Relaxed structures: VCo2Ga

The V and Ga atoms of VCo2Ga were arranged in different patterns on the sites that they share. All patterns used one cell of 16 atoms with 8 of these sites, and the atoms and the lattice relaxed.

VCo2Ga (P4/mmm), P4/mmm order with 67% unlike pairs, spin-polarized, relaxed in PBEsol (VASP):
{"group": "P4/mmm", "cell": {"a": 4.048, "c": 2.81}, "sites": [["Co", "2e", 0, 0.5, 0.5], ["Ga", "1c", 0.5, 0.5, 0], ["V", "1a", 0, 0, 0]]}

VCo2Ga (P4/mmm), P4/mmm order with 33% unlike pairs, spin-polarized, relaxed in PBEsol (VASP):
{"group": "P4/mmm", "cell": {"a": 2.871, "c": 5.628}, "sites": [["Co", "2h", 0.5, 0.5, 0.2405], ["Ga", "1b", 0, 0, 0.5], ["V", "1a", 0, 0, 0]]}
